Relaxed structures: Sc5AuAl4

Films of Sc5AuAl4 with (110) faces were cut to different thicknesses. Each has the bulk's composition, and bare surfaces. The in-plane lattice was held at the bulk's, and all atoms relaxed.

The (110) surface of Sc5AuAl4 (P4/mmm), 4.8 Å film, relaxed in r2SCAN:
20
Lattice="16.8626 0 0 0 4.781 0 0 0 15.3774" pbc="T T F"
Sc 3.275 2.391 6.067
Sc 13.587 2.391 6.067
Sc 0 2.391 6.234
Sc 6.748 2.391 6.465
Sc 10.115 2.391 6.465
Au 8.431 0 6.749
Al 1.72 0 6.77
Al 4.801 0 6.774
Al 12.062 0 6.774
Al 15.143 0 6.77
Al 1.72 2.391 8.608
Al 4.801 2.391 8.604
Au 8.431 2.391 8.629
Al 12.062 2.391 8.604
Al 15.143 2.391 8.608
Sc 6.748 0 8.912
Sc 10.115 0 8.912
Sc 0 0 9.144
Sc 3.275 0 9.31
Sc 13.587 0 9.31

The (110) surface of Sc5AuAl4 (P4/mmm), 4.8 Å film, relaxed in PBEsol:
20
Lattice="16.6484 0 0 0 4.7549 0 0 0 15.3774" pbc="T T F"
Sc 3.233 2.377 6.069
Sc 13.416 2.377 6.069
Sc 0 2.377 6.23
Sc 6.655 2.377 6.462
Sc 9.993 2.377 6.462
Al 1.696 0 6.784
Al 4.735 0 6.779
Au 8.324 0 6.769
Al 11.913 0 6.779
Al 14.953 0 6.784
Al 1.696 2.377 8.594
Al 4.735 2.377 8.598
Au 8.324 2.377 8.608
Al 11.913 2.377 8.598
Al 14.953 2.377 8.594
Sc 6.655 0 8.915
Sc 9.993 0 8.915
Sc 0 0 9.147
Sc 3.233 0 9.309
Sc 13.416 0 9.309

The (110) surface of Sc5AuAl4 (P4/mmm), 7.1 Å film, relaxed in r2SCAN:
30
Lattice="16.8626 0 0 0 4.781 0 0 0 17.7548" pbc="T T F"
Sc 3.388 2.391 6.347
Sc 13.474 2.391 6.347
Al 5.024 0 6.397
Al 11.839 0 6.397
Al 1.709 0 6.464
Al 15.154 0 6.464
Sc 0 2.391 6.531
Sc 6.753 2.391 6.499
Sc 10.11 2.391 6.499
Au 8.431 0 6.695
Sc 0 0 8.877
Sc 3.406 0 8.877
Sc 6.748 0 8.877
Sc 10.114 0 8.877
Sc 13.457 0 8.877
Al 1.788 2.391 8.877
Al 4.999 2.391 8.877
Au 8.431 2.391 8.877
Al 11.864 2.391 8.877
Al 15.075 2.391 8.877
Au 8.431 0 11.06
Sc 0 2.391 11.224
Al 1.709 0 11.291
Al 15.154 0 11.291
Sc 6.753 2.391 11.255
Sc 10.11 2.391 11.255
Al 5.024 0 11.358
Al 11.839 0 11.358
Sc 3.388 2.391 11.408
Sc 13.474 2.391 11.408

The (110) surface of Sc5AuAl4 (P4/mmm), 7.1 Å film, relaxed in PBEsol:
30
Lattice="16.6484 0 0 0 4.7549 0 0 0 17.7548" pbc="T T F"
Al 4.967 0 6.408
Al 11.682 0 6.408
Sc 3.357 2.377 6.392
Sc 13.291 2.377 6.392
Al 1.69 0 6.483
Al 14.958 0 6.483
Sc 6.679 2.377 6.497
Sc 9.97 2.377 6.497
Sc 0 2.377 6.55
Au 8.324 0 6.706
Sc 0 0 8.877
Sc 3.366 0 8.877
Sc 6.659 0 8.877
Sc 9.989 0 8.877
Sc 13.282 0 8.877
Al 1.756 2.377 8.877
Al 4.964 2.377 8.877
Au 8.324 2.377 8.877
Al 11.684 2.377 8.877
Al 14.892 2.377 8.877
Au 8.324 0 11.049
Sc 0 2.377 11.204
Al 1.69 0 11.272
Al 4.967 0 11.347
Al 11.682 0 11.347
Al 14.958 0 11.272
Sc 6.679 2.377 11.258
Sc 9.97 2.377 11.258
Sc 3.357 2.377 11.362
Sc 13.291 2.377 11.362
